Relaxed structures: ZnO2

Biaxial strain was applied to ZnO2 in the (001) plane. Positive strain is tensile. The atoms and the rest of the lattice relaxed, so that the only stress is the imposed one.

ZnO2 (Pa-3), -1.5% biaxial strain in the (001) plane, relaxed in r2SCAN (our DFT code):
{"group": "Pbca", "cell": {"a": 4.8, "b": 4.942, "c": 4.8}, "sites": [["O", "8c", 0.0882, 0.588, 0.9122], ["Zn", "4a", 0, 0, 0]]}

ZnO2 (Pa-3), -1.5% biaxial strain in the (001) plane, relaxed in PBEsol (our DFT code):
{"group": "Pbca", "cell": {"a": 4.796, "b": 4.939, "c": 4.796}, "sites": [["O", "8c", 0.0881, 0.5877, 0.9124], ["Zn", "4a", 0, 0, 0]]}

ZnO2 (Pa-3), -1.5% biaxial strain in the (001) plane, relaxed in AM05 (SIESTA):
{"group": "Pbca", "cell": {"a": 4.805, "b": 4.942, "c": 4.805}, "sites": [["O", "8c", 0.0883, 0.5884, 0.9122], ["Zn", "4a", 0, 0, 0]]}

ZnO2 (Pa-3), -3% biaxial strain in the (001) plane, relaxed in r2SCAN (our DFT code):
{"group": "Pbca", "cell": {"a": 4.726, "b": 5.018, "c": 4.726}, "sites": [["O", "8c", 0.0885, 0.5887, 0.9127], ["Zn", "4a", 0, 0, 0]]}

ZnO2 (Pa-3), -3% biaxial strain in the (001) plane, relaxed in PBEsol (our DFT code):
{"group": "Pbca", "cell": {"a": 4.723, "b": 5.015, "c": 4.723}, "sites": [["O", "8c", 0.0884, 0.5883, 0.9128], ["Zn", "4a", 0, 0, 0]]}

ZnO2 (Pa-3), -3% biaxial strain in the (001) plane, relaxed in AM05 (SIESTA):
{"group": "Pbca", "cell": {"a": 4.732, "b": 5.016, "c": 4.732}, "sites": [["O", "8c", 0.0883, 0.5893, 0.9127], ["Zn", "4a", 0, 0, 0]]}

ZnO2 (Pa-3), -4.5% biaxial strain in the (001) plane, relaxed in r2SCAN (our DFT code):
{"group": "Pbca", "cell": {"a": 4.653, "b": 5.102, "c": 4.653}, "sites": [["O", "8c", 0.0885, 0.5899, 0.9136], ["Zn", "4a", 0, 0, 0]]}

ZnO2 (Pa-3), -4.5% biaxial strain in the (001) plane, relaxed in PBEsol (our DFT code):
{"group": "Pbca", "cell": {"a": 4.65, "b": 5.099, "c": 4.65}, "sites": [["O", "8c", 0.0885, 0.5893, 0.9136], ["Zn", "4a", 0, 0, 0]]}

ZnO2 (Pa-3), -4.5% biaxial strain in the (001) plane, relaxed in AM05 (SIESTA):
{"group": "Pbca", "cell": {"a": 4.659, "b": 5.097, "c": 4.659}, "sites": [["O", "8c", 0.0883, 0.5905, 0.9137], ["Zn", "4a", 0, 0, 0]]}

ZnO2 (Pa-3), -4.5% biaxial strain in the (001) plane, other dimensions held, relaxed in r2SCAN (our DFT code):
{"group": "Pbca", "cell": {"a": 4.653, "b": 4.873, "c": 4.653}, "sites": [["O", "8c", 0.0888, 0.5908, 0.9121], ["Zn", "4a", 0, 0, 0]]}

ZnO2 (Pa-3), -4.5% biaxial strain in the (001) plane, other dimensions held, relaxed in PBEsol (our DFT code):
{"group": "Pbca", "cell": {"a": 4.65, "b": 4.869, "c": 4.65}, "sites": [["O", "8c", 0.0887, 0.5904, 0.9122], ["Zn", "4a", 0, 0, 0]]}

ZnO2 (Pa-3), -4.5% biaxial strain in the (001) plane, other dimensions held, relaxed in AM05 (SIESTA):
{"group": "Pbca", "cell": {"a": 4.659, "b": 4.879, "c": 4.659}, "sites": [["O", "8c", 0.0888, 0.5912, 0.9121], ["Zn", "4a", 0, 0, 0]]}
